Relaxed structures: K4PtGeF12

One point defect at a time was put into K4PtGeF12: K vacancy (site 2 of 2); F interstitial; H interstitial. The perfect cell has 36 atoms. Its lattice was held, and the atoms relaxed.

K4PtGeF12 (P-3m1), relaxed in PBEsol (Quantum ESPRESSO):
{"group": "P-3m1", "cell": {"a": 5.699, "c": 9.263}, "sites": [["F", "6i", 0.1526, 0.3052, 0.1096], ["F", "6i", 0.1658, 0.3316, 0.6127], ["Ge", "1a", 0, 0, 0], ["K", "2d", "1/3", "2/3", 0.3551], ["K", "2d", "1/3", "2/3", 0.8584], ["Pt", "1b", 0, 0, 0.5]]}

A neutral K vacancy (site 2 of 2) in K4PtGeF12 (P-3m1), 36-atom cell, spin-polarized, relaxed in PBEsol (Quantum ESPRESSO):
35
Lattice="5.6995 0 0 -2.8497 4.9359 0 0 0 18.5256" pbc="T T T"
F 0 1.497 0.919
F -1.554 4.188 0.919
F 1.553 4.188 0.919
K 2.85 1.645 1.474
F 1.384 0.799 3.674
F 4.316 0.799 3.674
F 2.85 3.338 3.674
Pt 0 0 4.694
F 0 1.585 5.776
F -1.477 4.143 5.776
F 1.478 4.143 5.776
K 2.85 1.645 5.92
K 0 3.29 7.98
F 1.308 0.755 8.267
F 4.392 0.755 8.267
F 2.85 3.426 8.267
Ge 0 0 9.275
F 0 1.508 10.29
F -1.544 4.182 10.29
F 1.544 4.182 10.29
K 2.85 1.645 10.538
K 0 3.291 12.525
F 1.413 0.816 12.795
F 4.286 0.816 12.795
F 2.85 3.304 12.795
Pt 0 0 13.831
F 0 1.63 14.856
F -1.438 4.121 14.856
F 1.438 4.121 14.856
K 2.849 1.645 15.416
F 1.298 0.75 17.398
F 4.401 0.75 17.398
K 0 3.291 17.427
F 2.849 3.437 17.398
Ge 0 0 18.447

A neutral F interstitial in K4PtGeF12 (P-3m1), 36-atom cell, spin-polarized, relaxed in PBEsol (Quantum ESPRESSO):
37
Lattice="5.6995 0 0 -2.8497 4.9359 0 0 0 18.5256" pbc="T T T"
F -1.473 4.049 0.592
F 0.052 1.457 0.754
K 2.99 1.696 0.794
F 1.638 4.141 0.794
F 1.919 0.412 2.522
K 0.21 3.187 3.019
F 2.957 3.58 3.804
F 4.369 1.001 3.92
F 1.378 1.141 4.347
Pt -0.047 0.098 5.038
F 1.348 4.066 5.836
F -1.564 4.127 6.118
F -0.246 1.569 6.268
K 2.831 1.708 6.392
K -0.092 3.316 8.235
F 4.251 0.722 8.513
F 1.197 0.763 8.485
F 2.731 3.428 8.463
Ge 2.749 4.928 9.487
F -0.104 1.502 10.486
F -1.626 4.164 10.461
F 1.463 4.15 10.502
K 2.763 1.636 10.707
K -0.059 3.278 12.603
F 1.385 0.815 12.844
F 4.214 0.815 12.857
F 2.802 3.265 12.853
Pt 2.805 4.923 13.857
F -0.042 1.643 14.864
F -1.453 4.097 14.855
F 1.369 4.099 14.863
K 2.821 1.63 15.116
K 0.027 3.266 17.014
F 1.314 0.753 17.227
F 2.804 3.426 17.193
F 4.4 0.734 17.284
Ge -2.812 4.905 18.252

A neutral H interstitial in K4PtGeF12 (P-3m1), 36-atom cell, spin-polarized, relaxed in PBEsol (Quantum ESPRESSO):
37
Lattice="5.6995 0 0 -2.8497 4.9359 0 0 0 18.5256" pbc="T T T"
F -1.584 4.201 0.919
F 1.508 4.255 0.934
F 0.015 1.547 0.993
K 2.826 1.758 1.054
F 2.048 0.617 3.412
K 0.027 3.025 3.426
F 4.349 0.826 3.493
H 3.053 0.735 3.564
F 2.715 3.139 3.625
Pt 2.794 4.787 4.687
F 0.082 1.519 5.699
F 1.009 4.182 5.686
F -1.602 3.879 5.788
K 2.736 1.615 6.239
K -0.085 3.279 7.936
F 1.229 0.727 8.317
F 4.319 0.783 8.32
F 2.717 3.431 8.328
Ge 5.609 0.007 9.336
F -0.06 1.519 10.338
F -1.647 4.168 10.345
F 1.442 4.22 10.355
K 2.768 1.662 10.602
K -0.065 3.33 12.543
F 1.369 0.851 12.845
F 4.222 0.876 12.861
F 2.772 3.337 12.868
Pt 5.644 0.05 13.891
F -0.034 1.698 14.917
F -1.481 4.162 14.921
F 1.369 4.188 14.938
K 2.8 1.704 15.179
K -0.033 3.366 17.152
F 2.791 3.52 17.41
F 1.284 0.826 17.453
F 4.383 0.873 17.468
Ge -0.025 0.066 18.465
